Relaxed structures: Sr3Ti2O7

In Sr3Ti2O7, one Sr atom in 12 (12-fold site) was replaced by Mo, W or Pb. All runs used one cell of 48 atoms, in which the atoms and the lattice relaxed.

Mo substituting for Sr (12-fold site) in Sr3Ti2O7 (I4/mmm), 1 in 12, spin-polarized, relaxed in r2SCAN:
{"group": "C2/m", "cell": {"a": 10.984, "b": 10.984, "c": 10.562, "beta": 105.04}, "sites": [["Mo", "2a", 0, 0, 0], ["O", "4g", 0, 0.2081, 0], ["O", "4i", 0.1416, 0.5, 0.616], ["O", "4i", 0.1665, 0, 0.6125], ["O", "4i", 0.2078, 0, 0.9989], ["O", "8j", 0.0752, 0.1283, 0.7872], ["O", "8j", 0.0815, 0.3754, 0.8276], ["O", "8j", 0.0965, 0.263, 0.385], ["O", "8j", 0.1678, 0.3755, 0.1733], ["O", "8j", 0.181, 0.1284, 0.2109], ["Sr", "2b", 0, 0.5, 0], ["Sr", "4e", 0.25, 0.25, 0], ["Sr", "4i", 0.0904, 0.5, 0.3658], ["Sr", "4i", 0.0945, 0, 0.3694], ["Sr", "8j", 0.157, 0.2517, 0.6284], ["Ti", "4i", 0.1977, 0, 0.8044], ["Ti", "4i", 0.2037, 0.5, 0.8054], ["Ti", "8j", 0.0491, 0.2472, 0.1947]]}

Mo substituting for Sr (12-fold site) in Sr3Ti2O7 (I4/mmm), 1 in 12, spin-polarized, relaxed in PBEsol:
{"group": "C2/m", "cell": {"a": 10.935, "b": 10.935, "c": 10.494, "beta": 105.08}, "sites": [["Mo", "2a", 0, 0, 0], ["O", "4g", 0, 0.1987, 0], ["O", "4i", 0.139, 0.5, 0.6155], ["O", "4i", 0.1692, 0, 0.6116], ["O", "4i", 0.1981, 0, 0.9988], ["O", "8j", 0.0739, 0.1281, 0.7838], ["O", "8j", 0.0827, 0.3749, 0.8311], ["O", "8j", 0.0971, 0.2658, 0.3858], ["O", "8j", 0.1678, 0.3751, 0.1699], ["O", "8j", 0.1817, 0.1283, 0.2136], ["Sr", "2b", 0, 0.5, 0], ["Sr", "4e", 0.25, 0.25, 0], ["Sr", "4i", 0.0899, 0.5, 0.3659], ["Sr", "4i", 0.0948, 0, 0.3684], ["Sr", "8j", 0.1571, 0.2522, 0.6284], ["Ti", "4i", 0.1979, 0, 0.8025], ["Ti", "4i", 0.2037, 0.5, 0.8048], ["Ti", "8j", 0.049, 0.2471, 0.1958]]}

W substituting for Sr (12-fold site) in Sr3Ti2O7 (I4/mmm), 1 in 12, spin-polarized, relaxed in r2SCAN:
{"group": "C2/m", "cell": {"a": 10.986, "b": 10.986, "c": 10.596, "beta": 104.99}, "sites": [["O", "4g", 0, 0.1908, 0], ["O", "4i", 0.138, 0.5, 0.6162], ["O", "4i", 0.1705, 0, 0.6119], ["O", "4i", 0.1902, 0, 0.9987], ["O", "8j", 0.0735, 0.1283, 0.7812], ["O", "8j", 0.0833, 0.3745, 0.8323], ["O", "8j", 0.0969, 0.267, 0.3852], ["O", "8j", 0.1678, 0.3747, 0.1687], ["O", "8j", 0.1826, 0.1286, 0.2161], ["Sr", "2b", 0, 0.5, 0], ["Sr", "4e", 0.25, 0.25, 0], ["Sr", "4i", 0.0897, 0.5, 0.3647], ["Sr", "4i", 0.0949, 0, 0.3684], ["Sr", "8j", 0.1569, 0.2522, 0.628], ["Ti", "4i", 0.1966, 0, 0.8001], ["Ti", "4i", 0.2033, 0.5, 0.8022], ["Ti", "8j", 0.0498, 0.247, 0.1982], ["W", "2a", 0, 0, 0]]}

Pb substituting for Sr (12-fold site) in Sr3Ti2O7 (I4/mmm), 1 in 12, relaxed in r2SCAN:
{"group": "C2/m", "cell": {"a": 11.047, "b": 11.047, "c": 10.549, "beta": 105.18}, "sites": [["O", "4g", 0, 0.2514, 0], ["O", "4i", 0.1527, 0.5, 0.6129], ["O", "4i", 0.1537, 0, 0.6125], ["O", "4i", 0.2486, 0.5, 0.0001], ["O", "8j", 0.0766, 0.3753, 0.8074], ["O", "8j", 0.0775, 0.126, 0.8059], ["O", "8j", 0.0968, 0.2505, 0.3872], ["O", "8j", 0.1729, 0.3753, 0.1927], ["O", "8j", 0.1745, 0.126, 0.194], ["Pb", "2a", 0, 0, 0], ["Sr", "2b", 0, 0.5, 0], ["Sr", "4e", 0.25, 0.25, 0], ["Sr", "4i", 0.0921, 0, 0.368], ["Sr", "4i", 0.0922, 0.5, 0.3689], ["Sr", "8j", 0.1577, 0.25, 0.6311], ["Ti", "4i", 0.2007, 0.5, 0.8044], ["Ti", "4i", 0.2014, 0, 0.8042], ["Ti", "8j", 0.049, 0.2504, 0.1956]]}

Pb substituting for Sr (12-fold site) in Sr3Ti2O7 (I4/mmm), 1 in 12, relaxed in PBEsol:
{"group": "C2/m", "cell": {"a": 11.001, "b": 11.001, "c": 10.482, "beta": 105.21}, "sites": [["O", "4g", 0, 0.2515, 0], ["O", "4i", 0.1524, 0.5, 0.6118], ["O", "4i", 0.1534, 0, 0.6113], ["O", "4i", 0.2486, 0.5, 0.0001], ["O", "8j", 0.0765, 0.3753, 0.8072], ["O", "8j", 0.0775, 0.1261, 0.8055], ["O", "8j", 0.0971, 0.2505, 0.3883], ["O", "8j", 0.173, 0.3753, 0.193], ["O", "8j", 0.1746, 0.1261, 0.1943], ["Pb", "2a", 0, 0, 0], ["Sr", "2b", 0, 0.5, 0], ["Sr", "4e", 0.25, 0.25, 0], ["Sr", "4i", 0.092, 0, 0.3678], ["Sr", "4i", 0.0922, 0.5, 0.3688], ["Sr", "8j", 0.1578, 0.25, 0.6312], ["Ti", "4i", 0.2006, 0.5, 0.804], ["Ti", "4i", 0.2013, 0, 0.8037], ["Ti", "8j", 0.049, 0.2504, 0.1961]]}
